Computed properties of Sc2C2N4O (C2/c)

This crystal was modelled from La2C2N4O (C2/c) by replacing La by Sc.

VASP relaxed the cell in r2SCAN, with PBE PAW potentials (C, N, O, Sc_sv), a 520 eV cutoff, Gaussian smearing of 0.02 eV. That geometry also served for the hybrid HSE06 (VASP).

Computing times, on virtual CPUs of a shared AMD EPYC server
Method | k-points | One run
r2SCAN (VASP) | 4×4×4 | not given
r2SCAN (GPAW) | 4×4×4 | 35 min on 8 CPUs
r2SCAN+rVV10 (VASP) | 4×4×4 | not given
mTASK (VASP) | 4×4×4 | not given
r2SCAN0 (VASP) | 2×2×2 | not given
HSE06 (VASP) | 2×2×2 | not given
HSE06+BSE (VASP) | 4×4×4 | not given
One run is the wall time to compute the 18-atom cell from scratch, at fixed geometry with those k-points, plus any analysis of its bands, orbitals and charges, which differs between methods. The time of a method with +BSE in its name includes its semilocal bands and screening, but not the run whose gap it borrows.

The formation energy's elemental references include diamond-cubic C.

Band gap (eV): r2SCAN gives 3.07, HSE06 gives 4.04
Formation energy (eV/atom): r2SCAN gives −1.328
Volume per atom (Å³): r2SCAN gives 10.21
Harmonic-mean electron mass (m_e): r2SCAN gives 1.957

In r2SCAN the gap is indirect; the valence edge is mainly N p; the conduction edge is mainly Sc d. r2SCAN0 typically makes a semiconductor's gap 0.7 eV too wide. The hybrid r2SCAN0 in the program VASP disagrees on the band gap, giving 5.08 eV. The machine-learned potential MACE-MPA-0 has no result, as it relaxes the crystal to another structure. Excitons were added by the Bethe-Salpeter equation (HSE06+BSE, in VASP), on PBEsol bands moved rigidly to the gap of HSE06. In tests, such excitons' binding energies lay up to 35% above those of published calculations. The ions are held still. In a polar crystal their screening weakens the real binding, at times severalfold if it is well under 1 eV. The equation's k-mesh and limited bands can put its refractive index 5% off, or 10% near the absorption edge. HSE06's gap is often 1 to 3 eV too narrow in a wide-gap crystal, and about 1 eV in a thin film, which puts the excitons too low by as much, and an index up to 15% too high. In HSE06+BSE, the lowest direct exciton's binding energy is 0.46 eV and the mean refractive index at 589 nm is 2.52. The binding energy counts from the smallest direct gap, and that exciton is dark or weak.

The crystal is monoclinic (C2/c). Its primitive cell in POSCAR format:
Sc2C2N4O
1.0
6.1487 -2.7734 0.0896
6.1487 2.7734 0.0896
-1.3391 0 5.3669
C N O Sc
4 8 2 4
Direct
0.8747 0.4338 0.608
0.1253 0.5662 0.392
0.5662 0.1253 0.892
0.4338 0.8747 0.108
0.6949 0.4907 0.4437
0.3051 0.5093 0.5563
0.5093 0.3051 0.0563
0.4907 0.6949 0.9437
0.0564 0.3627 0.7711
0.9436 0.6373 0.2289
0.6373 0.9436 0.7289
0.3627 0.0564 0.2711
0.0325 0.9675 0.25
0.9675 0.0325 0.75
0.8854 0.3091 0.0743
0.1146 0.6909 0.9257
0.6909 0.1146 0.4257
0.3091 0.8854 0.5743